MoAgNi2 (I-4m2)

This crystal was modelled from MoRuNi2 (I-4m2) by replacing Ru by Ag.

How was it computed?
We optimised the atoms and lattice with plane-wave r2SCAN, keeping the symmetry. For comparison we relaxed it with the hybrid HSE06.

Computing times, on virtual CPUs of a shared AMD EPYC server
Method | k-points | One run
r2SCAN | 14×14×14 | 2 min on 1 CPU
r2SCAN+rVV10 | 14×14×14 | 47 s on 1 CPU
HSE06 | 11×11×11 | 49 s on 8 CPUs
One run is the wall time to compute the 4-atom cell from scratch, at fixed geometry with those k-points, plus any analysis of its bands, orbitals and charges, which differs between methods.

The properties listed below are for a state with no moment on Ni. The plasma energy is the unscreened one, from the bands' slopes on the Fermi surface, which was sampled on a fine grid of its own, and not on the k-mesh. It is not the plasmon's energy, which is shifted by transitions between bands. Among metals that have been measured, Drude fits to optical data mostly come within 10% of such values for simple and noble metals. They are up to about 40% lower for transition metals and their compounds, and lower still for strongly correlated ones. The mean over directions is a root mean square, and can be far from the value in any one direction: here the values in the basal plane and along c differ by a factor of up to 2.2. The resistivity is only the part that phonons cause in a perfect, ordered crystal, by the Boltzmann equation with harmonic phonons and no thermal expansion. In tests, half of 74 compounds measured 1.1 to 2 times r2SCAN's value, or 1.2 to 2.1 times PBEsol's, in part from their defects. A quarter measured more, carbides often several times as much, and a few about a third less than was computed. The mean over directions is the inverse of the mean conductivity, and is near a polycrystal's value. HSE06 tends to make a metal's bands too wide and its moments too large, so a GGA is often nearer to measurement.

Where are the atoms?
The crystal is tetragonal (I-4m2). Its primitive cell in POSCAR format:
MoAgNi2
1.0
-1.8166 1.8166 4.0004
1.8166 -1.8166 4.0004
1.8166 1.8166 -4.0004
Ni Mo Ag
2 1 1
Direct
0.5 0.5 0
0.25 0.75 0.5
0 0 0
0.75 0.25 0.5

What does the calculation predict?
Property | Method and value
Formation energy (eV/atom) | r2SCAN gives 0.406, HSE06 gives 0.538
Volume per atom (Å³) | r2SCAN gives 13.20, HSE06 gives 13.12
Resistivity from phonons at 300 K (mean over directions), in μΩ cm | r2SCAN gives 30.3
Drude plasma energy (mean over directions), in eV | r2SCAN gives 3.68

It has no band gap in r2SCAN, and the states at the Fermi level are mainly Mo d and Ni d. It has none in HSE06 either.

What is known of its stability?
At 0 K, r2SCAN finds no imaginary vibration in a supercell of 500 atoms. In r2SCAN it is unstable against its elements.